Monoclinic Cd2Ti2P3Cl3 from first principles

The starting structure is that of Bi2Te3 (R-3m), with Te replaced by equal parts of P and Cl and Bi replaced by equal parts of Cd and Ti in one ordered arrangement.

Our DFT code relaxed the cell in PBE+D3(BJ), with our DFT code's soft PAW datasets, plane waves to 420 eV, Gaussian smearing of 0.02 eV. That geometry also served for the hybrid PBEsol0 (our DFT code). A copy was also relaxed with the machine-learned potential PET-OMat-S+D3(BJ).

Computing times, on virtual CPUs of a shared Intel Xeon (Granite Rapids) server
Method | k-points | One run
PBE+D3(BJ) (our DFT code) | 7×4×7 | 2 min on 1 CPU
r2SCAN+rVV10 (VASP) | 7×4×7 | not given
PBEsol0 (our DFT code) | 4×2×4 | 3.4 min on 2 CPUs
PET-OMat-S+D3(BJ) | n/a | under 1 s on 1 CPU
One run is the wall time to compute the 10-atom cell from scratch, at fixed geometry with those k-points, plus any analysis of its bands, orbitals and charges, which differs between methods.

A machine-learned potential finds that this structure, once disturbed, distorts and gains at least 56 meV per atom. The formation energy's elemental references include orthorhombic P.

data_Cd2Ti2P3Cl3
_symmetry_space_group_name_H-M 'C2/m'
_symmetry_Int_Tables_number 12
_cell_length_a 17.278
_cell_length_b 3.602
_cell_length_c 6.581
_cell_angle_alpha 90
_cell_angle_beta 96.14
_cell_angle_gamma 90
loop_
_atom_site_label
_atom_site_fract_x
_atom_site_fract_y
_atom_site_fract_z
P1 0 0 0
P2 0.3168 0 0.1434
Cl1 0.1618 0 0.4316
Cl2 0 0.5 0.5
Ti1 0.099 0 0.7522
Cd1 0.6036 0 0.1575

At 0 K, PBE+D3(BJ) finds it unstable, with imaginary vibration at the zone centre (down to 76i cm⁻¹).

Band gap (eV): PBE+D3(BJ) gives 0.31, PBEsol0 gives 1.50
Formation energy (eV/atom): PBE+D3(BJ) gives −0.652, PET-OMat-S+D3(BJ) gives −0.703
Volume per atom (Å³): PBE+D3(BJ) gives 20.36, PET-OMat-S+D3(BJ) gives 20.46
Bulk modulus (GPa): PBE+D3(BJ) gives 38
Harmonic-mean electron mass (m_e): PBE+D3(BJ) gives 0.970

In PBE+D3(BJ) the gap is indirect; the valence edge is mainly P p and Ti d; the conduction edge is mainly Ti d.